Relaxed structures: ZnS

In ZnS, one Zn atom in 16 (site 1 of 2) was replaced by Ga, In or Bi. All runs used one cell of 32 atoms, in which the atoms and the lattice relaxed.

Ga substituting for Zn (site 1 of 2) in ZnS (P63mc), 1 in 16, spin-polarized, relaxed in PBEsol (VASP):
{"group": "P3m1", "cell": {"a": 7.61, "c": 12.455}, "sites": [["Ga", "1a", 0, 0, 0.7484], ["S", "1a", 0, 0, 0.9447], ["S", "1b", "1/3", "2/3", 0.4346], ["S", "1c", "2/3", "1/3", 0.1874], ["S", "1c", "2/3", "1/3", 0.6878], ["S", "3d", 0.0001, 0.5, 0.9381], ["S", "3d", 0.1667, 0.3334, 0.1882], ["S", "3d", 0.1727, 0.3455, 0.6842], ["S", "3d", 0.3337, 0.1669, 0.4376], ["Zn", "1b", "1/3", "2/3", 0.2487], ["Zn", "1c", "2/3", "1/3", 0.0008], ["Zn", "1c", "2/3", "1/3", 0.5003], ["Zn", "3d", 0.1677, 0.3353, 0.4972], ["Zn", "3d", 0.1678, 0.3356, 0.0022], ["Zn", "3d", 0.3337, 0.1669, 0.2501], ["Zn", "3d", 0.5006, 0.0012, 0.7514]]}

In substituting for Zn (site 1 of 2) in ZnS (P63mc), 1 in 16, spin-polarized, relaxed in PBEsol (VASP):
{"group": "P3m1", "cell": {"a": 7.632, "c": 12.559}, "sites": [["In", "1a", 0, 0, 0.7564], ["S", "1a", 0, 0, 0.9631], ["S", "1b", "1/3", "2/3", 0.4328], ["S", "1c", "2/3", "1/3", 0.1857], ["S", "1c", "2/3", "1/3", 0.6875], ["S", "3d", 0.0007, 0.5003, 0.9371], ["S", "3d", 0.1676, 0.3353, 0.1899], ["S", "3d", 0.1787, 0.3574, 0.6787], ["S", "3d", 0.3346, 0.1673, 0.4363], ["Zn", "1b", "1/3", "2/3", 0.2499], ["Zn", "1c", "2/3", "1/3", 0.5004], ["Zn", "1c", "2/3", "1/3", 0.9998], ["Zn", "3d", 0.1679, 0.3359, 0.4939], ["Zn", "3d", 0.1705, 0.3409, 0.0053], ["Zn", "3d", 0.3345, 0.1672, 0.2496], ["Zn", "3d", 0.5005, 0.001, 0.7506]]}

Bi substituting for Zn (site 1 of 2) in ZnS (P63mc), 1 in 16, spin-polarized, relaxed in PBEsol (VASP):
{"group": "P3m1", "cell": {"a": 7.62, "c": 12.7}, "sites": [["Bi", "1a", 0, 0, 0.7794], ["S", "1a", 0, 0, 0.9913], ["S", "1b", "1/3", "2/3", 0.4339], ["S", "1c", "2/3", "1/3", 0.1821], ["S", "1c", "2/3", "1/3", 0.6852], ["S", "3d", 0.0014, 0.5007, 0.9336], ["S", "3d", 0.1697, 0.3394, 0.1916], ["S", "3d", 0.1788, 0.3577, 0.6734], ["S", "3d", 0.3358, 0.1679, 0.4333], ["Zn", "1b", "1/3", "2/3", 0.2544], ["Zn", "1c", "2/3", "1/3", 0.4996], ["Zn", "1c", "2/3", "1/3", 0.9973], ["Zn", "3d", 0.0001, 0.5001, 0.7471], ["Zn", "3d", 0.1669, 0.3338, 0.4906], ["Zn", "3d", 0.1744, 0.3488, 0.0082], ["Zn", "3d", 0.3351, 0.1676, 0.2479]]}
